Nb3Ru2CoGe3 (Ima2)

The starting structure is that of NbRuSi (Ima2), with the Ru on one of its sites replaced by Co, and Si replaced by Ge.

VASP relaxed the atoms and the lattice in PBE, with PBE PAW potentials (Co, Ge_d, Nb_pv, Ru_pv), a 520 eV cutoff, Gaussian smearing of 0.1 eV and 5×5×5 k-points along the computed cell's own vectors. The spins are collinear and spin–orbit coupling is left out, so no moment has an orbital part. An atom's moment is the part within a sphere round it, so the atoms' moments needn't add up to the cell's. In a test, such moments on V to Ni lay typically 0.2 to 0.4 μB from measured ordered moments. In a test, a search of spin orders like the one below ended with antiparallel spins for three in four known antiferromagnets, and with parallel ones for seven in eight ferromagnets.

Computing times, on virtual CPUs of a shared Intel Xeon server
Method | k-points | Work | Runs | Total CPU time
PBE (VASP) | 5×5×5 | 1 cell of 18 atoms, relaxed | 8 | 9.2 h
A total includes any relaxation, mostly from another method's geometry, and further runs for band edges, spin states, other properties or references, whose cells and meshes can differ.

The PBE formation energy is against the pure elements, each relaxed by the same method, and has no fitted corrections. In a test on known compounds, such values lay typically 0.05 eV per atom from measured enthalpies, and over 0.18 in one case of ten. It doesn't show whether the crystal is stable against other compounds.

The crystal is orthorhombic (Ima2). Its 18-atom cell in extended XYZ format, in Å:
18
Lattice="-3.6837 5.6868 3.2809 3.6837 -5.6868 3.2809 3.6837 5.6868 -3.2809" pbc="T T T"
Co 0 5.687 1.645
Co 0 0 4.926
Ge 1.842 5.296 0.092
Ge 1.842 0.39 3.373
Ge 3.718 1.86 -0.022
Ge -0.034 3.827 3.259
Ge 3.649 -3.827 3.259
Ge 0.034 9.513 -0.022
Nb 1.842 7.897 1.313
Nb 1.842 -2.21 4.594
Nb 1.842 3.104 1.504
Nb 1.842 2.582 4.785
Nb 5.525 -0.017 0.573
Nb 1.842 0.017 0.573
Ru 3.973 4.286 -0.807
Ru -0.29 1.401 2.474
Ru 3.394 -1.401 2.474
Ru 3.973 1.401 2.474

Spin moments in μB, in the same order of atoms:
PBE: 0.69 −0.69 0.00 0.00 0.00 0.00 0.00 0.00 0.00 0.00 0.00 0.00 0.00 0.00 −0.09 −0.09 0.09 0.09

Property | Method and value
Net spin moment of the 18-atom cell | PBE gives 0.00 μB
Formation energy | PBE gives −0.402 eV/atom
Volume | PBE gives 15.27 Å³ per atom

In PBE the state given has antiparallel spins that cancel, and no gap or one of under 0.1 eV. Its spins started with sizes of 2.5 μB on Co. The crystal was first relaxed from a start with parallel spins, and one other pattern of signs was then tried at that geometry. That lay 7 meV per atom of Co below the first state, so it was relaxed in its turn and is the one given. The first had parallel spins, with a net moment of 1.54 μB for this cell. So small a difference leaves the true order open. The relaxation kept the symmetry of the atoms and their starting spins. Any distortions of under 0.02 Å were then averaged out.